Crystal record: Ba3SrNi2P2O12 (P-4m2)

Ba3SrNi2P2O12 was modelled from Ba2NiBiO6 (Fm-3m) by replacing 25% of the Ba by Sr in an ordered pattern, then replacing Bi by P.

How was it computed?
Structure relaxed by r2SCAN in the program VASP. Relaxed separately: PBEsol (GPAW) and the machine-learned potential CHGNet 0.3.0.

Computing times, on virtual CPUs of a shared Intel Xeon server
Method | k-points | One run
r2SCAN (VASP) | 6×6×4 | not given
PBEsol (GPAW) | 6×6×4 | 17 min on 8 CPUs
v2-sregTM (VASP) | 6×6×4 | not given
r2SCAN+rVV10 (VASP) | 6×6×4 | not given
HSE06 (VASP) | 3×3×2 | not given
CHGNet 0.3.0 | n/a | 1.4 s on 1 CPU
PBEsol+DMFT (w2dynamics) | 6×6×4 | not given
One run is the wall time to compute the 20-atom cell from scratch, at fixed geometry with those k-points, plus any analysis of its bands, orbitals and charges, which differs between methods. DMFT's k-points and times are for primitive cells, which can have fewer atoms, and one run covers its bands and all the iterations of its loop.

r2SCAN often misses the gap of magnetic compounds like this one. The formation energy's elemental references include orthorhombic P. Optical values are for the mean permittivity over polarisations, from direct transitions, broadened by 0.1 eV or more, and lack excitons, local fields and phonons. They have a k-mesh of their own (8×8×6), which can leave them a few per cent off. In tests on transparent crystals, the index at 589 nm was typically 11% too high in PBEsol and 6% too high in r2SCAN. Where d or f shells are partly filled, semilocal DFT can put their empty levels several eV too low, or make an insulator a metal, and the spectrum is then far off. Bulk Ba3SrNi2P2O12 was computed with parallel spins. At its relaxed geometry under PBEsol, one antiparallel start ends about 70 meV per magnetic atom higher, and no other order was tried.

Where are the atoms?
The crystal is tetragonal, P-4m2 (No. 115), with a = 5.371 Å, c = 8.181 Å. Its sites are O 2g (0, 1/2, 0.471), 2g (0, 1/2, 0.053), 8l (0.227, 0.268, 0.260); Ni 2g (1/2, 0, 0.282); Sr 1d (0, 0, 1/2); Ba 1b (1/2, 1/2, 0), 1a (0, 0, 0), 1c (1/2, 1/2, 1/2); P 2g (0, 1/2, 0.257).

What is known of its stability?
At 0 K, CHGNet 0.3.0 finds no imaginary vibration in a supercell of 80 atoms.

What does the calculation predict?
Formation energy (eV/atom): r2SCAN gives −2.236, PBEsol gives −2.006
Spin moment per atom (μB): r2SCAN gives 0.30, PBEsol gives 0.30
Volume per atom (Å³): r2SCAN gives 11.80, PBEsol gives 11.70, CHGNet 0.3.0 gives 12.00
Reflectance at 589 nm (%): r2SCAN gives 11.2, PBEsol gives 19.0

It has no band gap in r2SCAN. In VASP, PBEsol gives a reflectance at 589 nm of 21.3% (while in GPAW it gives 19.0%). Dynamical mean-field theory (PBEsol+DMFT in w2dynamics; U = 8.9 eV and J = 0.93 eV on Ni d; a static U of 8 eV on O p and 2 eV on P p) describes the paramagnet at 600 K. Such results depend on U and J, and a gap is typically 0.6 eV off. The paramagnet is an insulator, whose states are 15% Ni d just below the gap and 94% just above. It has a gap of about 4.2 eV and unscreened d moments of up to 2.8 μB.